Relaxed structures: Ti3Ni2

Films of Ti3Ni2 with (110) faces were cut to different thicknesses. Each has the bulk's composition, and bare surfaces. The in-plane lattice was held at the bulk's, and all atoms relaxed.

Ti3Ni2 (P4/mmm), relaxed in r2SCAN+rVV10:
{"group": "P4/mmm", "cell": {"a": 2.972, "c": 15.804}, "sites": [["Ni", "2h", 0.5, 0.5, 0.0992], ["Ni", "2h", 0.5, 0.5, 0.2811], ["Ti", "1a", 0, 0, 0], ["Ti", "1d", 0.5, 0.5, 0.5], ["Ti", "2g", 0, 0, 0.1892], ["Ti", "2g", 0, 0, 0.3799]]}

The (110) surface of Ti3Ni2 (P4/mmm), 4.2 Å film, relaxed in r2SCAN:
20
Lattice="15.8599 0 0 0 4.2148 0 0 0 15.0936" pbc="T T F"
Ti 0 2.107 6.429
Ti 2.973 2.107 6.417
Ti 12.887 2.107 6.417
Ti 5.986 2.107 6.516
Ti 9.874 2.107 6.516
Ti 7.93 0 6.722
Ni 1.5 0 6.802
Ni 4.436 0 6.792
Ni 11.424 0 6.792
Ni 14.36 0 6.802
Ni 1.5 2.107 8.291
Ni 4.436 2.107 8.302
Ni 11.424 2.107 8.302
Ni 14.36 2.107 8.291
Ti 7.93 2.107 8.372
Ti 5.986 0 8.577
Ti 9.874 0 8.577
Ti 0 0 8.665
Ti 2.973 0 8.677
Ti 12.887 0 8.677

The (110) surface of Ti3Ni2 (P4/mmm), 4.2 Å film, relaxed in PBEsol:
20
Lattice="15.7076 0 0 0 4.1872 0 0 0 15.0936" pbc="T T F"
Ti 0 2.094 6.426
Ti 2.955 2.094 6.416
Ti 12.753 2.094 6.416
Ti 5.951 2.094 6.512
Ti 9.757 2.094 6.512
Ti 7.854 0 6.733
Ni 1.487 0 6.803
Ni 4.402 0 6.793
Ni 11.306 0 6.793
Ni 14.221 0 6.803
Ni 1.487 2.094 8.29
Ni 4.402 2.094 8.3
Ni 11.306 2.094 8.3
Ni 14.221 2.094 8.29
Ti 7.854 2.094 8.361
Ti 5.951 0 8.581
Ti 9.757 0 8.581
Ti 0 0 8.667
Ti 2.955 0 8.678
Ti 12.753 0 8.678

The (110) surface of Ti3Ni2 (P4/mmm), 4.2 Å film, relaxed in r2SCAN+rVV10:
20
Lattice="15.8026 0 0 0 4.2039 0 0 0 15.0936" pbc="T T F"
Ti 0 2.102 6.416
Ti 2.958 2.102 6.408
Ti 12.845 2.102 6.408
Ti 5.961 2.102 6.513
Ti 9.842 2.102 6.513
Ti 7.901 0 6.721
Ni 1.489 0 6.801
Ni 4.412 0 6.792
Ni 11.391 0 6.792
Ni 14.314 0 6.801
Ni 1.489 2.102 8.292
Ni 4.412 2.102 8.301
Ni 11.391 2.102 8.301
Ni 14.314 2.102 8.292
Ti 7.901 2.102 8.372
Ti 5.961 0 8.581
Ti 9.842 0 8.581
Ti 0 0 8.677
Ti 2.958 0 8.685
Ti 12.845 0 8.685

The (110) surface of Ti3Ni2 (P4/mmm), 6.3 Å film, relaxed in r2SCAN:
30
Lattice="15.8599 0 0 0 4.2148 0 0 0 17.1871" pbc="T T F"
Ti 2.92 2.107 6.374
Ti 12.94 2.107 6.374
Ti 0 2.107 6.503
Ti 5.88 2.107 6.626
Ti 9.98 2.107 6.626
Ni 1.49 0 6.688
Ni 4.395 0 6.672
Ti 7.93 0 6.717
Ni 11.465 0 6.672
Ni 14.37 0 6.688
Ti 0 0 8.594
Ti 2.985 0 8.594
Ti 6.015 0 8.594
Ti 9.845 0 8.594
Ti 12.875 0 8.594
Ni 1.684 2.107 8.594
Ni 4.316 2.107 8.594
Ti 7.93 2.107 8.594
Ni 11.544 2.107 8.594
Ni 14.176 2.107 8.594
Ni 1.49 0 10.499
Ni 4.395 0 10.515
Ti 7.93 0 10.47
Ni 11.465 0 10.515
Ni 14.37 0 10.499
Ti 5.88 2.107 10.561
Ti 9.98 2.107 10.561
Ti 0 2.107 10.684
Ti 2.92 2.107 10.813
Ti 12.94 2.107 10.813

The (110) surface of Ti3Ni2 (P4/mmm), 6.3 Å film, relaxed in PBEsol:
30
Lattice="15.7076 0 0 0 4.1872 0 0 0 17.1871" pbc="T T F"
Ti 2.891 2.094 6.381
Ti 12.816 2.094 6.381
Ti 0 2.094 6.508
Ti 5.832 2.094 6.63
Ti 9.876 2.094 6.63
Ni 1.482 0 6.69
Ni 4.367 0 6.673
Ti 7.854 0 6.722
Ni 11.34 0 6.673
Ni 14.225 0 6.69
Ti 0 0 8.594
Ti 2.964 0 8.594
Ti 5.97 0 8.594
Ti 9.737 0 8.594
Ti 12.743 0 8.594
Ni 1.672 2.094 8.594
Ni 4.294 2.094 8.594
Ti 7.854 2.094 8.594
Ni 11.414 2.094 8.594
Ni 14.036 2.094 8.594
Ni 1.482 0 10.497
Ni 4.367 0 10.514
Ti 7.854 0 10.465
Ni 11.34 0 10.514
Ni 14.225 0 10.497
Ti 5.832 2.094 10.557
Ti 9.876 2.094 10.557
Ti 0 2.094 10.68
Ti 2.891 2.094 10.806
Ti 12.816 2.094 10.806

The (110) surface of Ti3Ni2 (P4/mmm), 6.3 Å film, relaxed in r2SCAN+rVV10:
30
Lattice="15.8026 0 0 0 4.2039 0 0 0 17.1871" pbc="T T F"
Ti 2.91 2.102 6.373
Ti 12.893 2.102 6.373
Ti 0 2.102 6.487
Ti 5.863 2.102 6.619
Ti 9.94 2.102 6.619
Ni 1.481 0 6.689
Ni 4.38 0 6.675
Ti 7.901 0 6.714
Ni 11.423 0 6.675
Ni 14.322 0 6.689
Ti 0 0 8.594
Ti 2.973 0 8.594
Ti 5.992 0 8.594
Ti 9.81 0 8.594
Ti 12.83 0 8.594
Ni 1.667 2.102 8.594
Ni 4.303 2.102 8.594
Ti 7.901 2.102 8.594
Ni 11.5 2.102 8.594
Ni 14.136 2.102 8.594
Ni 1.481 0 10.498
Ni 4.38 0 10.512
Ti 7.901 0 10.474
Ni 11.423 0 10.512
Ni 14.322 0 10.498
Ti 5.863 2.102 10.568
Ti 9.94 2.102 10.568
Ti 0 2.102 10.7
Ti 2.91 2.102 10.814
Ti 12.893 2.102 10.814

The (110) surface of Ti3Ni2 (P4/mmm), 8.4 Å film, relaxed in r2SCAN+rVV10:
40
Lattice="15.8026 0 0 0 4.2039 0 0 0 19.2807" pbc="T T F"
Ti 0 2.102 6.142
Ti 2.889 2.102 6.204
Ti 12.914 2.102 6.204
Ni 1.423 0 6.577
Ni 14.38 0 6.577
Ni 4.308 0 6.696
Ni 11.494 0 6.696
Ti 5.814 2.102 6.72
Ti 9.989 2.102 6.72
Ti 7.901 0 6.821
Ni 1.36 2.102 8.172
Ni 14.442 2.102 8.172
Ni 4.035 2.102 8.286
Ni 11.767 2.102 8.286
Ti 0 0 8.605
Ti 2.832 0 8.606
Ti 12.97 0 8.606
Ti 7.901 2.102 8.629
Ti 5.859 0 8.679
Ti 9.944 0 8.679
Ti 5.859 2.102 10.602
Ti 9.944 2.102 10.602
Ti 7.901 0 10.651
Ti 0 2.102 10.675
Ti 2.832 2.102 10.674
Ti 12.97 2.102 10.674
Ni 4.035 0 10.994
Ni 11.767 0 10.994
Ni 1.36 0 11.109
Ni 14.442 0 11.109
Ti 7.901 2.102 12.459
Ti 5.814 0 12.56
Ti 9.989 0 12.56
Ni 4.308 2.102 12.585
Ni 11.494 2.102 12.585
Ni 1.423 2.102 12.704
Ni 14.38 2.102 12.704
Ti 0 0 13.139
Ti 2.889 0 13.077
Ti 12.914 0 13.077
